Computed properties of Ca2ZrSnPN3 (Pm)

This crystal was built from Ca2ZrSnN4 (P2/m) by replacing 25% of the N by P in an ordered pattern.

How was it computed?
We optimised the atoms and lattice with plane-wave r2SCAN in VASP, keeping the symmetry. For comparison we relaxed it with PBEsol (VASP), the machine-learned potential MACE-MPA-0 and GAM (VASP).

Computing times, on virtual CPUs of a shared AMD EPYC server
Method | k-points | One run
r2SCAN (VASP) | 7×12×7 | 3.3 min on 8 CPUs
PBEsol (VASP) | 7×12×7 | 3.2 min on 4 CPUs
GAM (VASP) | 7×12×7 | 3 min on 8 CPUs
HSE06 (VASP) | 6×12×6 | 1.8 h on 16 CPUs
MACE-MPA-0 | n/a | under 1 s on 1 CPU
One run is the wall time to compute the 8-atom cell from scratch, at fixed geometry with those k-points, plus any analysis of its bands, orbitals and charges, which differs between methods. HSE06 (VASP) takes its exact exchange from every second k-point along each axis.

The formation energy's elemental references include orthorhombic P. GAM is a nonseparable gradient functional of the Minnesota family, made for molecules, including those with transition metals. The density of states is a broadened average over interpolated bands, and can be 20% or more from the value at the Fermi level itself.

Where are the atoms?
The crystal is monoclinic, Pm (No. 6), with a = 6.346 Å, b = 3.377 Å, c = 6.373 Å, β = 110.7°. Its sites are P 1a (0.724, 0, 0.229); N 1a (0.268, 0, 0.784), 1b (0.267, 1/2, 0.303), 1b (0.692, 1/2, 0.722); Ca 1a (0.049, 0, 0.032), 1b (0.015, 1/2, 0.531); Zr 1b (0.495, 1/2, 0.921); Sn 1a (0.489, 0, 0.478).

What is known of its stability?
At 0 K, MACE-MPA-0 finds no imaginary vibration in a supercell of 16 atoms. Its r2SCAN energy of mixing from Ca2ZrSnN4 and Ca2ZrSnP4 in the P2/m structure is +178 meV/atom.

What does the calculation predict?
Formation energy (eV/atom): r2SCAN gives −0.944, PBEsol gives −0.870, MACE-MPA-0 gives −0.799, GAM gives −0.319
Volume per atom (Å³): r2SCAN gives 15.97, PBEsol gives 15.59, MACE-MPA-0 gives 15.68, GAM gives 16.49
Bulk modulus (GPa): MACE-MPA-0 gives 92
Density of states within 0.4 eV of E_F (states/eV per atom): r2SCAN gives 0.04, PBEsol gives 0.07, GAM gives 0.05

It has no band gap in r2SCAN.